K3AlF6 (R-3)

K3AlF6 was built from Na3AlF6 (Fm-3m) by replacing Na by K, then relaxing it anew from a structure of space group R-3.

Structure relaxed by HSE06 in the program VASP. Also run on that structure: G0W0@PBE (ABINIT). Relaxed separately: r2SCAN (VASP).

Computing times, on virtual CPUs of a shared AMD EPYC server
Method | k-points | One run
HSE06 (VASP) | 4×4×4 | not given
r2SCAN (VASP) | 5×5×5 | not given
MS2 (GPAW) | 5×5×5 | 7.8 min on 4 CPUs
DSH (VASP) | 3×3×3 | not given
G0W0@PBE (ABINIT) | 2×2×2 | not given
evGW0@r2SCAN (VASP) | 2×2×2 | not given
G0W0+BSE (VASP) | 4×4×4 | not given
One run is the wall time to compute the 10-atom cell from scratch, at fixed geometry with those k-points, plus any analysis of its bands, orbitals and charges, which differs between methods. One run of DSH (VASP) leaves out the run for its permittivity. Semilocal runs correct the energies, forces and stresses of HSE06 (VASP) for a coarse k-mesh, and a single run's time leaves them out. The time of a method with +BSE in its name includes its semilocal bands and screening, but not the run whose gap it borrows.

The G0W0@PBE gap is rough, as its k-mesh is coarse.

Method | Band gap (eV) | Formation energy (eV/atom) | Volume per atom (Å³) | Harmonic-mean electron mass (m_e)
HSE06 | 8.74 | −3.302 | 15.90 | n/a
G0W0@PBE | 10.39 | n/a | n/a | n/a
r2SCAN | 7.59 | −3.454 | 15.41 | 0.555

In HSE06 the gap is indirect; the valence edge is mainly F p; the conduction edge is mainly K s and F s. The self-consistent evGW0@r2SCAN in the program VASP gives a band gap of 11.29 eV. The hybrid DSH in the program VASP disagrees on the band gap, giving 13.08 eV. Excitons were added by the Bethe-Salpeter equation (G0W0+BSE, in VASP), on PBEsol bands moved rigidly to the gap of G0W0@PBE. In tests, such excitons' binding energies lay up to 35% above those of published calculations. The ions are held still. In a polar crystal their screening weakens the real binding, at times severalfold if it is well under 1 eV. The equation's k-mesh and limited bands can put its refractive index 5% off, or 10% near the absorption edge. Too narrow a borrowed gap puts the excitons too low by as much, and an index too high. In G0W0+BSE, the lowest direct exciton's binding energy is 1.80 eV, the lowest bright exciton's energy is 9.05 eV and the mean refractive index at 589 nm is 1.40. The binding energy counts from the smallest direct gap, and that exciton is dark or weak.

At 0 K, PBEsol in the program VASP finds almost no stiffness against one strain.

data_K3AlF6
_symmetry_space_group_name_H-M 'R-3'
_symmetry_Int_Tables_number 148
_cell_length_a 6.165
_cell_length_b 6.165
_cell_length_c 14.491
_cell_angle_alpha 90
_cell_angle_beta 90
_cell_angle_gamma 120
loop_
_atom_site_label
_atom_site_fract_x
_atom_site_fract_y
_atom_site_fract_z
F1 0.1295 0.4002 0.0941
K1 0 0 0
K2 0 0 0.2576
Al1 0 0 0.5

K has 6 F at 2.57 to 2.88 Å; Al has 6 F at 1.82 Å.